Relaxed structures: HfZrTaNbS8

In HfZrTaNbS8, every Hf atom was replaced by Ti or Pt. Each began in the structure of HfZrTaNbS8, and the atoms and the lattice relaxed within its symmetry.

HfZrTaNbS8 (P2/m), relaxed in PBE+D3(BJ) (VASP):
{"group": "P2/m", "cell": {"a": 6.011, "b": 3.447, "c": 11.461, "beta": 90.14}, "sites": [["Hf", "1e", 0.5, 0.5, 0], ["Nb", "1a", 0, 0, 0], ["S", "2m", 0.3222, 0, 0.6333], ["S", "2m", 0.3271, 0, 0.132], ["S", "2n", 0.157, 0.5, 0.3685], ["S", "2n", 0.1613, 0.5, 0.8689], ["Ta", "1c", 0, 0, 0.5], ["Zr", "1h", 0.5, 0.5, 0.5]]}

TiZrTaNbS8 (P2/m), held on the lattice of HfZrTaNbS8, relaxed in PBE+D3(BJ) (VASP):
{"group": "P2/m", "cell": {"a": 6.011, "b": 3.447, "c": 11.461, "beta": 90.14}, "sites": [["Nb", "1a", 0, 0, 0], ["S", "2m", 0.3222, 0, 0.6334], ["S", "2m", 0.3367, 0, 0.125], ["S", "2n", 0.157, 0.5, 0.3682], ["S", "2n", 0.1701, 0.5, 0.8723], ["Ta", "1c", 0, 0, 0.5], ["Ti", "1e", 0.5, 0.5, 0], ["Zr", "1h", 0.5, 0.5, 0.5]]}
